Relaxed structures: Sn9Se17Cl

A second Cl atom was put on Se sites at different distances from the first, in Cl-doped SnSe2. All runs used one cell of 27 atoms, in which the atoms and the lattice relaxed.

Sn9Se17Cl (R3m), relaxed in r2SCAN+D3(BJ) (VASP):
{"group": "R3m", "cell": {"a": 11.487, "c": 18.706}, "sites": [["Cl", "3a", 0, 0, 0.3633], ["Se", "3a", 0, 0, 0.0263], ["Se", "3a", 0, 0, 0.6912], ["Se", "9b", 0.1079, 0.2158, 0.1979], ["Se", "9b", 0.11, 0.2199, 0.5272], ["Se", "9b", 0.111, 0.222, 0.8612], ["Se", "18c", 0.0013, 0.3338, 0.0258], ["Sn", "9b", 0.2165, 0.433, 0.1152], ["Sn", "9b", 0.2212, 0.1106, 0.7761], ["Sn", "9b", 0.2222, 0.1111, 0.1106]]}

Sn9Se17Cl (R3m), relaxed in PBE+D3(BJ) (VASP):
{"group": "R3m", "cell": {"a": 11.597, "c": 17.539}, "sites": [["Cl", "3a", 0, 0, 0.0276], ["Se", "3a", 0, 0, 0.352], ["Se", "3a", 0, 0, 0.6842], ["Se", "9b", 0.1065, 0.2131, 0.8697], ["Se", "9b", 0.1098, 0.5549, 0.8694], ["Se", "9b", 0.1104, 0.2209, 0.5329], ["Se", "18c", 0.0002, 0.3292, 0.0192], ["Sn", "9b", 0.2171, 0.4342, 0.7842], ["Sn", "9b", 0.2217, 0.1109, 0.4426], ["Sn", "9b", 0.222, 0.444, 0.4416]]}

Sn9Se16Cl2 (C2/m), close pair, relaxed in r2SCAN+D3(BJ) (VASP):
{"group": "C2/m", "cell": {"a": 13.88, "b": 11.574, "c": 8.992, "beta": 103.83}, "sites": [["Cl", "4i", 0.0281, 0, 0.8045], ["Se", "4i", 0.1417, 0.5, 0.5228], ["Se", "4i", 0.1901, 0.5, 0.1442], ["Se", "8j", 0.026, 0.3316, 0.8078], ["Se", "8j", 0.1419, 0.1673, 0.52], ["Se", "8j", 0.1845, 0.1602, 0.1358], ["Sn", "2c", 0, 0, 0.5], ["Sn", "4h", 0, 0.335, 0.5], ["Sn", "4i", 0.1669, 0.5, 0.8325], ["Sn", "8j", 0.1774, 0.1758, 0.8295]]}

Sn9Se16Cl2 (started in C2/m), close pair, relaxed in PBE+D3(BJ) (VASP):
{"group": "Cm", "cell": {"a": 13.285, "b": 11.672, "c": 8.81, "beta": 100.19}, "sites": [["Cl", "2a", 0.0293, 0, 0.979], ["Cl", "2a", 0.4707, 0.5, 0.3543], ["Se", "2a", 0.1488, 0.5, 0.6858], ["Se", "2a", 0.1799, 0.5, 0.3192], ["Se", "2a", 0.3202, 0, 0.014], ["Se", "2a", 0.3512, 0, 0.6478], ["Se", "4b", 0.0203, 0.3288, 0.9813], ["Se", "4b", 0.15, 0.1682, 0.6775], ["Se", "4b", 0.1777, 0.1585, 0.306], ["Se", "4b", 0.3222, 0.3417, 0.0275], ["Se", "4b", 0.3501, 0.3318, 0.6558], ["Se", "4b", 0.4798, 0.1713, 0.3519], ["Sn", "2a", 0, 0, 0.6666], ["Sn", "2a", 0.1652, 0.5, 0.0009], ["Sn", "2a", 0.3347, 0, 0.3325], ["Sn", "4b", 0.1803, 0.1756, 0.994], ["Sn", "4b", 0.3197, 0.3243, 0.3394], ["Sn", "4b", 0.5, 0.1649, 0.6666]]}

Sn9Se16Cl2 (C2/m), middle pair, relaxed in r2SCAN+D3(BJ) (VASP):
{"group": "C2/m", "cell": {"a": 13.892, "b": 11.546, "c": 9.034, "beta": 103.98}, "sites": [["Cl", "4i", 0.198, 0, 0.6391], ["Se", "4i", 0.0253, 0.5, 0.3105], ["Se", "4i", 0.1421, 0, 0.016], ["Se", "8j", 0.0206, 0.1619, 0.31], ["Se", "8j", 0.1429, 0.3348, 0.0286], ["Se", "8j", 0.192, 0.3323, 0.6412], ["Sn", "2b", 0, 0.5, 0], ["Sn", "4g", 0, 0.1665, 0], ["Sn", "4i", 0.166, 0, 0.3173], ["Sn", "8j", 0.1577, 0.3258, 0.3337]]}

Sn9Se16Cl2 (C2/m), middle pair, relaxed in PBE+D3(BJ) (VASP) (doubtful: it relaxed to a cell whose proportions differ from the given one's by over 8%):
{"group": "C2/m", "cell": {"a": 13.24, "b": 11.644, "c": 8.84, "beta": 99.88}, "sites": [["Cl", "4i", 0.1942, 0, 0.637], ["Se", "4i", 0.0158, 0.5, 0.3154], ["Se", "4i", 0.1501, 0, 0.0045], ["Se", "8j", 0.0156, 0.1585, 0.3176], ["Se", "8j", 0.1499, 0.3355, 0.0213], ["Se", "8j", 0.183, 0.33, 0.6502], ["Sn", "2b", 0, 0.5, 0], ["Sn", "4g", 0, 0.1661, 0], ["Sn", "4i", 0.17, 0, 0.3115], ["Sn", "8j", 0.1566, 0.3258, 0.3345]]}

Sn9Se16Cl2 (R3m), far pair, relaxed in r2SCAN+D3(BJ) (VASP):
{"group": "R3m", "cell": {"a": 11.532, "c": 18.303}, "sites": [["Cl", "3a", 0, 0, 0.0273], ["Cl", "3a", 0, 0, 0.6943], ["Se", "3a", 0, 0, 0.3551], ["Se", "9b", 0.1076, 0.2152, 0.5312], ["Se", "9b", 0.1084, 0.2167, 0.8656], ["Se", "9b", 0.1103, 0.2207, 0.1947], ["Se", "18c", 0.0004, 0.3354, 0.3563], ["Sn", "9b", 0.2171, 0.4342, 0.7806], ["Sn", "9b", 0.2171, 0.4343, 0.4482], ["Sn", "9b", 0.2214, 0.1107, 0.4415]]}

Sn9Se16Cl2 (R3m), far pair, relaxed in PBE+D3(BJ) (VASP):
{"group": "R3m", "cell": {"a": 11.647, "c": 17.131}, "sites": [["Cl", "3a", 0, 0, 0.0233], ["Cl", "3a", 0, 0, 0.3584], ["Se", "3a", 0, 0, 0.6785], ["Se", "9b", 0.107, 0.214, 0.2053], ["Se", "9b", 0.1075, 0.2151, 0.8706], ["Se", "9b", 0.1091, 0.5546, 0.2032], ["Se", "18c", 0.0002, 0.337, 0.6819], ["Sn", "9b", 0.2165, 0.4329, 0.7809], ["Sn", "9b", 0.2173, 0.4347, 0.1161], ["Sn", "9b", 0.2204, 0.1102, 0.7733]]}
